Computed properties of BaSr3Hf4O12 (Amm2)

This crystal was derived from SrZrO3 (Cmcm) by replacing 25% of the Sr by Ba in an ordered pattern, then replacing Zr by Hf.

Method
r2SCAN: meta-GGA DFT (VASP), gave the structure
HSE06: hybrid DFT (Quantum ESPRESSO), at the r2SCAN geometry
PBEsol: plane-wave DFT (Quantum ESPRESSO), relaxed for itself
MACE-MPA-0: machine-learned potential, relaxed for itself

Computing times, on virtual CPUs of a shared Intel Xeon server
Method | k-points | One run
r2SCAN (VASP) | 3×3×3 | not given
r2SCAN (GPAW) | 3×3×3 | not given
PBEsol (Quantum ESPRESSO) | 3×3×3 | 3.1 min on 4 CPUs
LAK (VASP) | 3×3×3 | not given
HSE06 (Quantum ESPRESSO) | 2×2×1 | 7.9 min on 16 CPUs
MN12-SX (VASP) | 2×2×1 | not given
MACE-MPA-0 | n/a | under 1 s on 1 CPU
One run is the wall time to compute the 20-atom cell from scratch, at fixed geometry with those k-points, plus any analysis of its bands, orbitals and charges, which differs between methods.

A review of the runs doubts the band gap from HSE06 (Quantum ESPRESSO), as the pseudopotential, basis or grid may have caused an error.

Structure
Orthorhombic, Amm2 (No. 38), with a = 8.183 Å, b = 8.172 Å, c = 8.260 Å
O 8f (0.257, 0.232, 0.000), 4c (0.211, 0, 0.725), 4c (0.292, 0, 0.266), 4d (0, 0.214, 0.259), 4e (1/2, 0.296, 0.250)
Ba 2a (0, 0, 0.995)
Sr 2b (1/2, 0, 0.004), 2a (0, 0, 0.494), 2b (1/2, 0, 0.507)
Hf 8f (0.253, 0.251, 1/4)

Properties
Method | Band gap (eV) | Formation energy (eV/atom) | Volume per atom (Å³) | Harmonic-mean electron mass (m_e)
r2SCAN | 4.50 | −3.742 | 13.81 | 0.585
HSE06 | 5.06 | n/a | n/a | n/a
PBEsol | 4.01 | −3.480 | 13.74 | 0.601
MACE-MPA-0 | n/a | −3.540 | 14.17 | n/a

In r2SCAN the gap is nearly direct; the valence edge is mainly O p; the conduction edge is mainly Hf d.

Stability
At 0 K, MACE-MPA-0 finds it unstable, with imaginary vibration at the zone centre (down to 27i cm⁻¹).